Relaxed structures: VRu8

In VRu8, a fraction x of the Ru atoms was replaced by Cu. Every composition used one cell of 9 atoms with 8 of these sites, and the atoms and the lattice relaxed.

VCu3Ru5 (Imm2), relaxed in PBEsol:
{"group": "Imm2", "cell": {"a": 3.614, "b": 8.084, "c": 7.825}, "sites": [["Cu", "2a", 0, 0, 0.6682], ["Cu", "4d", 0, 0.3355, 0.6661], ["Ru", "2a", 0, 0, 0.3387], ["Ru", "4d", 0, 0.3334, 0.998], ["Ru", "4d", 0, 0.3344, 0.3342], ["V", "2a", 0, 0, 0.9967]]}

VCu4Ru4 (I4/mmm), relaxed in PBEsol:
{"group": "I4/mmm", "cell": {"a": 7.649, "c": 3.82}, "sites": [["Cu", "8h", 0.1641, 0.1641, 0.5], ["Ru", "8i", 0, 0.329, 0], ["V", "2a", 0, 0, 0]]}

VCu7Ru (Imm2), relaxed in PBEsol:
{"group": "Imm2", "cell": {"a": 3.669, "b": 7.793, "c": 7.488}, "sites": [["Cu", "2a", 0, 0, 0.6685], ["Cu", "4d", 0, 0.314, 0.665], ["Cu", "4d", 0, 0.3366, 0.9969], ["Cu", "4d", 0, 0.3384, 0.3369], ["Ru", "2a", 0, 0, 0.3112], ["V", "2a", 0, 0, 0.0225]]}
